Relaxed structures: NbSe2Br2

In a sheet of NbSe2Br2, one Nb atom in 6 was replaced by Ti or Hf. All runs used one cell of 30 atoms, in which the atoms and the in-plane lattice relaxed.

A sheet of NbSe2Br2, relaxed in PBEsol (Quantum ESPRESSO):
30
Lattice="9.8815 5.798 0 -9.8771 5.8055 0 0 0 17.3747" pbc="T T F"
Se -3.369 5.803 6.52
Se 3.217 5.801 6.52
Se 9.804 5.798 6.52
Br 2.048 2.418 7.164
Br -1.244 3.383 7.164
Br 5.342 3.381 7.164
Br -1.242 8.221 7.164
Br 5.344 8.218 7.164
Br 2.051 9.184 7.164
Se -5.258 5.804 7.817
Se 1.329 5.801 7.817
Se 7.915 5.799 7.817
Nb 0.001 1.467 8.687
Nb -3.291 4.336 8.687
Nb 3.295 4.334 8.687
Nb -3.29 7.27 8.687
Nb 3.296 7.267 8.687
Nb 0.004 10.137 8.687
Se -7.91 5.805 9.557
Se -1.324 5.802 9.557
Se 5.262 5.8 9.557
Br -2.047 2.419 10.211
Br -5.339 3.385 10.211
Br 1.247 3.383 10.211
Br -5.338 8.222 10.211
Br 1.249 8.22 10.211
Br -2.044 9.186 10.211
Se -9.799 5.805 10.855
Se -3.213 5.803 10.855
Se 3.373 5.8 10.855

Ti substituting for Nb in a sheet of NbSe2Br2, 1 in 6, spin-polarized, relaxed in PBEsol (Quantum ESPRESSO):
30
Lattice="9.8748 5.8193 0 -9.8704 5.8267 0 0 0 17.3747" pbc="T T F"
Se -3.342 5.823 6.509
Se 9.803 5.834 6.534
Se 3.228 5.813 6.57
Br 5.355 3.358 7.141
Br 5.344 8.269 7.149
Br 2.063 2.414 7.199
Br -1.227 3.401 7.169
Br -1.215 8.258 7.165
Br 2.059 9.232 7.182
Se -5.239 5.829 7.793
Se 7.902 5.832 7.817
Se 1.369 5.79 7.926
Nb -0.005 1.478 8.705
Ti 3.292 4.266 8.687
Nb -3.273 4.364 8.677
Nb -3.283 7.302 8.669
Nb 3.294 7.367 8.687
Nb -0.012 10.186 8.697
Se 5.217 5.788 9.448
Se -7.92 5.83 9.582
Se -1.316 5.835 9.557
Br -2.072 2.435 10.21
Br -5.345 3.412 10.193
Br 1.229 3.359 10.234
Br -5.35 8.24 10.176
Br 1.244 8.27 10.226
Br -2.059 9.225 10.206
Se -3.217 5.839 10.841
Se 3.358 5.813 10.805
Se -9.818 5.826 10.865

Hf substituting for Nb in a sheet of NbSe2Br2, 1 in 6, spin-polarized, relaxed in PBEsol (Quantum ESPRESSO):
30
Lattice="9.909 5.863 0 -9.9046 5.8705 0 0 0 17.3747" pbc="T T F"
Se -3.33 5.858 6.513
Se 3.248 5.929 6.534
Se 9.766 5.858 6.533
Br 5.388 3.341 7.131
Br 2.037 2.373 7.15
Br -1.236 3.393 7.162
Br -1.227 8.328 7.163
Br 5.361 8.362 7.155
Br 2.047 9.332 7.169
Se -5.224 5.862 7.803
Se 1.356 5.911 7.873
Se 7.892 5.856 7.855
Nb -0.037 1.463 8.7
Hf 3.304 4.257 8.687
Nb -3.265 4.392 8.68
Nb -3.262 7.331 8.675
Nb 3.305 7.476 8.687
Nb -0.032 10.258 8.695
Se -1.283 5.86 9.52
Se 5.253 5.909 9.502
Se -7.981 5.863 9.571
Br -2.072 2.461 10.212
Br 1.219 3.343 10.244
Br -5.345 3.468 10.206
Br -5.335 8.243 10.224
Br 1.25 8.364 10.22
Br -2.062 9.26 10.212
Se -3.157 5.862 10.842
Se 3.361 5.929 10.84
Se -9.875 5.86 10.861
